Relaxed structures: Li3NbS3Te

In Li3NbS3Te, every Nb atom was replaced by Sb or Ta. Each began in the structure of Li3NbS3Te, and the atoms and the lattice relaxed within its symmetry.

Li3NbS3Te (R3m), relaxed in LDA (SIESTA):
{"group": "R3m", "cell": {"a": 8.785, "c": 9.662}, "sites": [["Li", "9b", 0.1727, 0.3453, 0.6669], ["Nb", "3a", 0, 0, 0.827], ["S", "9b", 0.0547, 0.5274, 0.577], ["Te", "3a", 0, 0, 0.557]]}

Li3SbS3Te (R3m), relaxed in PBEsol (our DFT code):
{"group": "R3m", "cell": {"a": 9.117, "c": 9.885}, "sites": [["Li", "9b", 0.1774, 0.3547, 0.6708], ["S", "9b", 0.0588, 0.5294, 0.5782], ["Sb", "3a", 0, 0, 0.8185], ["Te", "3a", 0, 0, 0.55]]}

Li3SbS3Te (R3m), relaxed in LDA (SIESTA):
{"group": "R3m", "cell": {"a": 9.006, "c": 9.394}, "sites": [["Li", "9b", 0.1758, 0.3517, 0.6696], ["S", "9b", 0.0533, 0.5267, 0.5856], ["Sb", "3a", 0, 0, 0.8177], ["Te", "3a", 0, 0, 0.5324]]}

Li3TaS3Te (R3m), relaxed in r2SCAN (our DFT code):
{"group": "R3m", "cell": {"a": 9.034, "c": 10.047}, "sites": [["Li", "9b", 0.1737, 0.3474, 0.6678], ["S", "9b", 0.0621, 0.5311, 0.5732], ["Ta", "3a", 0, 0, 0.8264], ["Te", "3a", 0, 0, 0.5661]]}

Li3TaS3Te (R3m), relaxed in r2SCAN-L (VASP):
{"group": "R3m", "cell": {"a": 8.97, "c": 9.827}, "sites": [["Li", "9b", 0.1708, 0.3416, 0.6641], ["S", "9b", 0.0595, 0.5297, 0.577], ["Ta", "3a", 0, 0, 0.8295], ["Te", "3a", 0, 0, 0.5626]]}

Li3TaS3Te (R3m), relaxed in LDA (SIESTA):
{"group": "R3m", "cell": {"a": 8.806, "c": 9.637}, "sites": [["Li", "9b", 0.1721, 0.3442, 0.6664], ["S", "9b", 0.0569, 0.5285, 0.5773], ["Ta", "3a", 0, 0, 0.8274], ["Te", "3a", 0, 0, 0.5573]]}
